Monoclinic Nb2W2Se5Te3 from first principles

This crystal was built from Nb2Mo2Se5Te3 (Pm; itself made from MoSe2 by substitution) by replacing Mo by W.

VASP relaxed the cell in r2SCAN+D3(BJ), with PBE PAW potentials (Se, Nb_sv, Te, W_sv), a 450 eV cutoff, Gaussian smearing of 0.1 eV. A copy was also relaxed with PBE+D3(BJ) (GPAW).

Computing times, on virtual CPUs of a shared server
Method | k-points | One run
r2SCAN+D3(BJ) (VASP) | 5×9×2 | not given
r2SCAN+D3(BJ) (GPAW) | 5×9×2 | 3.5 min on 8 CPUs
PBE+D3(BJ) (GPAW) | 5×9×2 | 2.2 min on 6 CPUs
r2SCAN (VASP) | 5×9×2 | not given
One run is the wall time to compute the 12-atom cell from scratch, at fixed geometry with those k-points, plus any analysis of its bands, orbitals and charges, which differs between methods.

The density of states is a broadened average over interpolated bands, and can be 20% or more from the value at the Fermi level itself.

data_Nb2W2Se5Te3
_symmetry_space_group_name_H-M 'Pm'
_symmetry_Int_Tables_number 6
_cell_length_a 6.003
_cell_length_b 3.465
_cell_length_c 13.378
_cell_angle_alpha 90
_cell_angle_beta 90.2
_cell_angle_gamma 90
loop_
_atom_site_label
_atom_site_fract_x
_atom_site_fract_y
_atom_site_fract_z
Se1 0.1674 0 0.866
Se2 0.3356 0.5 0.383
Se3 0.1698 0 0.6117
Se4 0.8342 0 0.383
Se5 0.6623 0.5 0.6202
Nb1 0.3172 0.5 0.7388
Nb2 0.8474 0 0.7369
W1 0.1675 0 0.2648
W2 0.6672 0.5 0.264
Te1 0.3319 0.5 0.1266
Te2 0.6655 0.5 0.8784
Te3 0.8341 0 0.1267

Formation energy (eV/atom): r2SCAN+D3(BJ) gives −0.588, PBE+D3(BJ) gives −0.520
Volume per atom (Å³): r2SCAN+D3(BJ) gives 23.19, PBE+D3(BJ) gives 22.06
Density of states within 0.4 eV of E_F (states/eV per atom): r2SCAN+D3(BJ) gives 0.38, PBE+D3(BJ) gives 0.44

It has no band gap in r2SCAN+D3(BJ), and the states at the Fermi level are mainly Nb d.